Relaxed structures: V4CrFe3

In V4CrFe3, every Fe atom was replaced by Co, Ni or Ru. Each began in the structure of V4CrFe3, and the atoms and the lattice relaxed within its symmetry.

V4CrRu3 (P4/mmm), held on the lattice of V4CrFe3, relaxed in PBEsol (VASP):
{"group": "P4/mmm", "cell": {"a": 2.851, "c": 11.309}, "sites": [["Cr", "1c", 0.5, 0.5, 0], ["Ru", "1d", 0.5, 0.5, 0.5], ["Ru", "2h", 0.5, 0.5, 0.2464], ["V", "2g", 0, 0, 0.1154], ["V", "2g", 0, 0, 0.3724]]}
